Computed properties of NbSiC2 (P-3m1)

NbSiC2 was derived from GeSiC2 (C2/m; itself made from C by substitution) by replacing Ge by Nb.

How was it computed?
The geometry is from rev-vdW-DF2 (VASP, 520 eV cutoff) under symmetry constraints.

Computing times, on virtual CPUs of a shared server
Method | k-points | One run
rev-vdW-DF2 (VASP) | 11×11×3 | 93 s on 1 CPU
One run is the wall time to compute the 8-atom cell from scratch, at fixed geometry with those k-points, plus any analysis of its bands, orbitals and charges, which differs between methods.

The cell's proportions changed by 27% as it relaxed. The density of states is a broadened average over interpolated bands, and can be 20% or more from the value at the Fermi level itself. The formation energy's elemental references include diamond-cubic C.

What does the calculation predict?
Method | Formation energy (eV/atom) | Volume per atom (Å³) | Density of states at E_F (states/eV per atom)
rev-vdW-DF2 | 0.135 | 11.77 | 0.19

It has no band gap in rev-vdW-DF2, and the states at the Fermi level are mainly Nb d.

What is known of its stability?
In rev-vdW-DF2 it is unstable against its elements.

Where are the atoms?
The crystal is trigonal (P-3m1). Its primitive cell in POSCAR format:
NbSiC2
1.0
3.0245 -1.7462 0.0001
3.0245 1.7462 0.0001
-0.0004 0 8.9174
C Si Nb
4 2 2
Direct
0.8333 0.8333 0.388
0.1667 0.1667 0.1371
0.8333 0.8333 0.8629
0.1667 0.1667 0.612
0.1667 0.1667 0.3844
0.8333 0.8333 0.6156
0.8333 0.8333 0.1189
0.1667 0.1667 0.8811